Relaxed structures: Ag3BiTe4

In Ag3BiTe4, every Ag atom was replaced by Cu or Au. Each began in the structure of Ag3BiTe4, and the atoms and the lattice relaxed within its symmetry.

Ag3BiTe4 (C2/m), relaxed in PBEsol (VASP):
{"group": "C2/m", "cell": {"a": 11.666, "b": 8.341, "c": 4.334, "beta": 90.06}, "sites": [["Ag", "2a", 0, 0, 0], ["Ag", "4f", 0.25, 0.25, 0.5], ["Bi", "2b", 0, 0.5, 0], ["Te", "4h", 0, 0.2336, 0.5], ["Te", "4i", 0.2388, 0, 0.9111]]}

Cu3BiTe4 (C2/m), unstable to distortion according to a learned potential, relaxed in r2SCAN (VASP):
{"group": "C2/m", "cell": {"a": 11.164, "b": 8.251, "c": 4.354, "beta": 93.61}, "sites": [["Bi", "2b", 0, 0.5, 0], ["Cu", "2a", 0, 0, 0], ["Cu", "4f", 0.25, 0.25, 0.5], ["Te", "4h", 0, 0.2284, 0.5], ["Te", "4i", 0.2311, 0, 0.1499]]}

Cu3BiTe4 (C2/m), unstable to distortion according to a learned potential, relaxed in PBEsol (VASP):
{"group": "C2/m", "cell": {"a": 11.102, "b": 8.118, "c": 4.232, "beta": 93.31}, "sites": [["Bi", "2b", 0, 0.5, 0], ["Cu", "2a", 0, 0, 0], ["Cu", "4f", 0.25, 0.25, 0.5], ["Te", "4h", 0, 0.2225, 0.5], ["Te", "4i", 0.2317, 0, 0.1351]]}

Au3BiTe4 (C2/m), unstable to distortion according to a learned potential, relaxed in PBEsol (VASP):
{"group": "C2/m", "cell": {"a": 11.579, "b": 8.303, "c": 4.366, "beta": 91.16}, "sites": [["Au", "2a", 0, 0, 0], ["Au", "4f", 0.25, 0.25, 0.5], ["Bi", "2b", 0, 0.5, 0], ["Te", "4h", 0, 0.2322, 0.5], ["Te", "4i", 0.2362, 0, 0.1137]]}

Au3BiTe4 (C2/m), held on the lattice of Ag3BiTe4, relaxed in r2SCAN (VASP):
{"group": "C2/m", "cell": {"a": 11.777, "b": 8.538, "c": 4.439, "beta": 90.08}, "sites": [["Au", "2a", 0, 0, 0], ["Au", "4f", 0.25, 0.25, 0.5], ["Bi", "2b", 0, 0.5, 0], ["Te", "4h", 0, 0.2378, 0.5], ["Te", "4i", 0.2354, 0, 0.1358]]}

Au3BiTe4 (C2/m), held on the lattice of Ag3BiTe4, relaxed in PBEsol (VASP):
{"group": "C2/m", "cell": {"a": 11.666, "b": 8.341, "c": 4.334, "beta": 90.06}, "sites": [["Au", "2a", 0, 0, 0], ["Au", "4f", 0.25, 0.25, 0.5], ["Bi", "2b", 0, 0.5, 0], ["Te", "4h", 0, 0.2317, 0.5], ["Te", "4i", 0.2368, 0, 0.8876]]}
